Orthorhombic HoTb2Ni4Ge4 from first principles

The starting structure is that of Tb3Cu4Ge4 (Immm), with the Tb on one of its sites replaced by Ho, and Cu replaced by Ni.

Method
VASP relaxed the atoms and the lattice in PBE, with PBE PAW potentials (Ni_pv, Ge_d, Tb_3, Ho_3), a 520 eV cutoff, Gaussian smearing of 0.1 eV and 7×7×7 k-points along the computed cell's own vectors. The spins are collinear and spin–orbit coupling is left out, so no moment has an orbital part. An atom's moment is the part within a sphere round it, so the atoms' moments needn't add up to the cell's.

Computing times, on virtual CPUs of a shared server
Method | k-points | Work | Runs | Total CPU time
PBE (VASP) | 7×7×7 | 1 cell of 11 atoms, relaxed | 6 | 13 h
A total includes any relaxation, mostly from another method's geometry, and further runs for band edges, spin states, other properties or references, whose cells and meshes can differ.

The 4f electrons of Tb are frozen in the core, as in Tb³⁺, so no computed moment includes theirs. By Hund's rules the free ion has 9 μB, from spin and orbit together, and a crystal's field can lower that. The 4f electrons of Ho are frozen in the core, as in Ho³⁺, so no computed moment includes theirs. By Hund's rules the free ion has 10 μB, from spin and orbit together, and a crystal's field can lower that. The PBE formation energy is against the pure elements, each relaxed by the same method, and has no fitted corrections. In a test on known compounds, such values lay typically 0.05 eV per atom from measured enthalpies, and over 0.18 in one case of ten. It doesn't show whether the crystal is stable against other compounds.

Results
Net spin moment of the 11-atom cell, without the 4f electrons of Tb and Ho: PBE gives 0.00 μB
Formation energy: PBE gives −0.721 eV/atom
Volume: PBE gives 16.89 Å³ per atom

In PBE the state given has no atom with a moment of 0.1 μB or more, and no gap or one of under 0.1 eV. Its spins started with sizes of 1.5 μB on Ni. The crystal was first relaxed from a start with parallel spins, and two other patterns of signs were then tried at that geometry. Both ended with much the same moments as the first. An order that wasn't tried may lie lower. The relaxation kept the symmetry of the atoms and their starting spins. Any distortions of under 0.02 Å were then averaged out.

Structure
The crystal is orthorhombic, Immm (No. 71), with a = 4.101 Å, b = 6.694 Å, c = 13.541 Å. These and the sites are of the conventional cell, and the computed one has 11 atoms.

Element | Site | Position | Spin moment in PBE, without the 4f electrons of Tb and Ho (μB)
Ni | 8l | 0, 0.1947, 0.3230 | 0.00
Ge | 4j | 0, 1/2, 0.2167 | 0.00
Ge | 4h | 1/2, 0.1952, 0 | 0.00
Tb | 4i | 0, 0, 0.1294 | 0.00
Ho | 2d | 0, 1/2, 0 | 0.00